Relaxed structures: MgZnGe2O6

One point defect at a time was put into MgZnGe2O6: Ge-on-Zn antisite; Zn-on-Ge antisite (site 1 of 2). The perfect cell has 40 atoms. Its lattice was held, and the atoms relaxed.

A neutral Ge-on-Zn antisite in MgZnGe2O6 (R3), 40-atom cell, relaxed in PBEsol (GPAW):
{"group": "R3", "cell": {"a": 9.953, "c": 13.84}, "sites": [["Ge", "3a", 0, 0, 0.1543], ["Ge", "3a", 0, 0, 0.634], ["Ge", "3a", 0, 0, 0.8476], ["Ge", "9b", 0.0022, 0.5006, 0.8419], ["Ge", "9b", 0.1668, 0.3338, 0.4878], ["Mg", "3a", 0, 0, 0.3582], ["Mg", "9b", 0.1683, 0.3369, 0.6925], ["O", "9b", 0.0063, 0.6917, 0.5804], ["O", "9b", 0.0087, 0.1997, 0.5774], ["O", "9b", 0.0133, 0.1565, 0.2444], ["O", "9b", 0.0195, 0.3452, 0.0885], ["O", "9b", 0.0206, 0.8456, 0.0901], ["O", "9b", 0.1564, 0.6754, 0.0916], ["O", "9b", 0.1591, 0.1533, 0.7632], ["O", "9b", 0.1745, 0.023, 0.914], ["Zn", "9b", 0.1662, 0.8322, 0.9634]]}

A neutral Zn-on-Ge antisite (site 1 of 2) in MgZnGe2O6 (R3), 40-atom cell, spin-polarized, relaxed in PBEsol (GPAW):
{"group": "R3", "cell": {"a": 9.953, "c": 13.84}, "sites": [["Ge", "3a", 0, 0, 0.8446], ["Ge", "9b", 0.1649, 0.8315, 0.4882], ["Ge", "9b", 0.165, 0.3338, 0.1777], ["Mg", "3a", 0, 0, 0.3533], ["Mg", "9b", 0.0004, 0.4999, 0.3596], ["O", "9b", 0.007, 0.6896, 0.5787], ["O", "9b", 0.0098, 0.1897, 0.5794], ["O", "9b", 0.0127, 0.1632, 0.2474], ["O", "9b", 0.0181, 0.3462, 0.0916], ["O", "9b", 0.0284, 0.8393, 0.086], ["O", "9b", 0.1574, 0.1471, 0.7581], ["O", "9b", 0.1586, 0.6752, 0.0915], ["O", "9b", 0.1758, 0.0249, 0.9129], ["Zn", "3a", 0, 0, 0.1507], ["Zn", "3a", 0, 0, 0.633], ["Zn", "9b", 0.0031, 0.5027, 0.635]]}
